Relaxed structures: Ag3Bi3ZrS8

One point defect at a time was put into Ag3Bi3ZrS8: Ag-on-S antisite (5-fold site); Ag-on-Bi antisite. The perfect cell has 30 atoms. Its lattice was held, and the atoms relaxed.

Ag3Bi3ZrS8 (R-3m), relaxed in PBEsol:
{"group": "R-3m", "cell": {"a": 7.914, "c": 18.425}, "sites": [["Ag", "9d", 0, 0.5, 0.5], ["Bi", "9e", 0, 0.5, 0], ["S", "6c", 0, 0, 0.2431], ["S", "18h", 0.0244, 0.5122, 0.7473], ["Zr", "3a", 0, 0, 0]]}

A neutral Ag-on-S antisite (5-fold site) in Ag3Bi3ZrS8 (R-3m), 30-atom cell, relaxed in PBEsol:
30
Lattice="3.9568 -6.8533 0 7.9135 0 0 -3.9568 -2.2844 12.2836" pbc="T T T"
Bi 2.008 -3.418 0.055
Bi 5.929 -3.425 0.074
Bi 3.962 -0.033 0.055
S 3.994 -4.908 1.348
S 6.245 -1.009 1.348
S 1.729 -1.001 1.379
S 7.96 -4.598 1.636
Ag 2.033 -5.745 3.057
Ag 5.904 -5.628 3.213
Ag 7.823 -2.303 3.213
S 5.795 -3.348 4.472
S 3.935 -6.843 4.552
S 7.954 -6.662 4.637
S 1.83 -3.561 4.637
Zr 7.572 -4.374 5.671
Bi 2.001 -1.158 6.081
Bi 1.989 -7.744 6.408
Bi 3.742 -4.707 6.408
S 6.192 -5.565 7.501
S -0.001 -2.584 7.501
S 3.918 -2.264 7.837
Ag 2.503 -6.017 8.708
Ag 7.761 -6.823 9.168
Ag 1.873 -3.313 9.168
Ag -1.998 -3.418 9.27
S 1.989 -7.992 10.629
S 0.059 -4.605 10.583
S 3.957 -4.583 10.629
S 6.018 -8.046 10.725
Zr 4.003 -2.313 11.859

A neutral Ag-on-Bi antisite in Ag3Bi3ZrS8 (R-3m), 30-atom cell, relaxed in PBEsol:
30
Lattice="3.9568 -6.8533 0 7.9135 0 0 -3.9568 -2.2844 12.2836" pbc="T T T"
Zr 3.813 -6.78 0.349
S 3.825 -4.547 1.547
S 5.847 -1.01 1.544
S 7.761 -4.527 1.565
S 1.781 -0.977 1.605
Ag 9.801 -5.623 2.978
Ag -0.007 -2.07 2.989
Ag 5.825 -5.432 3.134
S 4.073 -6.647 4.619
S 6.668 -3.475 4.603
S 8.041 -6.677 4.731
S 2.089 -3.849 4.92
Bi 2.053 -1.211 5.993
Ag 4.02 -4.684 6.139
Bi 5.979 -1.245 6.062
Zr 0.153 -4.667 6.516
S 5.884 -5.648 7.464
S 4.073 -2.633 7.564
S 0.171 -2.442 7.713
S 1.75 -5.982 7.891
Ag 2.051 -3.677 9.002
Ag 7.66 -6.935 9.057
Ag -1.928 -3.307 9.134
S -0.163 -4.509 10.591
S 6.079 -8.001 10.836
S 1.595 -8.084 10.872
S 3.812 -4.193 10.877
Bi 3.851 -9.031 12.168
Bi 1.892 -5.661 12.195
Bi 5.839 -5.631 12.219

A neutral Ag-on-Bi antisite in Ag3Bi3ZrS8 (R-3m), 30-atom cell, relaxed in r2SCAN:
30
Lattice="3.9909 -6.9124 0 7.9817 0 0 -3.9909 -2.3041 12.6365" pbc="T T T"
Bi 7.808 -6.882 0.027
Zr 11.746 -6.898 0.039
Bi 5.822 -3.386 0.008
S 3.701 -4.778 1.498
S 1.615 -1.091 1.514
S 5.893 -1.064 1.507
S 7.707 -4.648 1.616
Ag 9.789 -5.464 3.18
Ag 5.735 -5.367 3.223
Ag 0.133 -2.14 3.253
S 8.215 -6.789 4.834
S 6.637 -3.439 4.755
S 4.256 -6.71 4.852
S 2.328 -3.736 5.074
Bi 6.153 -7.999 6.287
Bi -1.899 -1.191 6.326
Ag 4.207 -4.688 6.368
Zr 0.304 -4.601 6.372
S 6.111 -5.618 7.656
S 4.27 -2.645 7.809
S 0.269 -2.493 7.836
S 1.591 -5.996 8.067
Ag 2.158 -3.692 9.203
Ag 7.709 -7.011 9.47
Ag -1.804 -3.211 9.454
S -0.272 -4.627 11
S 5.931 -8.146 11.113
S 1.605 -8.178 11.195
S 3.711 -4.434 11.159
Bi 5.815 -5.741 12.568
